Relaxed structures: InSb

In InSb, one In atom in 18 was replaced by Si, Zn or Ge. All runs used one cell of 36 atoms, in which the atoms and the lattice relaxed.

Si substituting for In in InSb (P3m1), 1 in 18, relaxed in PBE (VASP):
{"group": "R3m", "cell": {"a": 14.057, "c": 22.863}, "sites": [["In", "3a", 0, 0, 0.61], ["In", "3a", 0, 0, 0.9436], ["In", "9b", 0.1093, 0.2187, 0.1137], ["In", "9b", 0.1107, 0.2214, 0.7772], ["In", "9b", 0.1109, 0.5554, 0.1078], ["In", "18c", 0.0005, 0.3348, 0.6112], ["Sb", "3a", 0, 0, 0.069], ["Sb", "3a", 0, 0, 0.3945], ["Sb", "3a", 0, 0, 0.7353], ["Sb", "9b", 0.1048, 0.2096, 0.2411], ["Sb", "9b", 0.1106, 0.2211, 0.5678], ["Sb", "9b", 0.1108, 0.2216, 0.9026], ["Sb", "18c", 0.0001, 0.3312, 0.0705], ["Si", "3a", 0, 0, 0.2771]]}

Ge substituting for In in InSb (P3m1), 1 in 18, relaxed in PBE (VASP):
{"group": "R3m", "cell": {"a": 14.066, "c": 22.927}, "sites": [["Ge", "3a", 0, 0, 0.9436], ["In", "3a", 0, 0, 0.2772], ["In", "3a", 0, 0, 0.611], ["In", "9b", 0.1101, 0.2202, 0.7795], ["In", "9b", 0.1108, 0.5554, 0.7753], ["In", "9b", 0.1108, 0.2216, 0.4441], ["In", "18c", 0.0002, 0.3323, 0.6112], ["Sb", "3a", 0, 0, 0.0645], ["Sb", "3a", 0, 0, 0.4023], ["Sb", "3a", 0, 0, 0.7363], ["Sb", "9b", 0.108, 0.216, 0.9061], ["Sb", "9b", 0.1106, 0.2211, 0.2349], ["Sb", "9b", 0.1108, 0.2216, 0.5693], ["Sb", "18c", 0.0016, 0.3349, 0.4034]]}
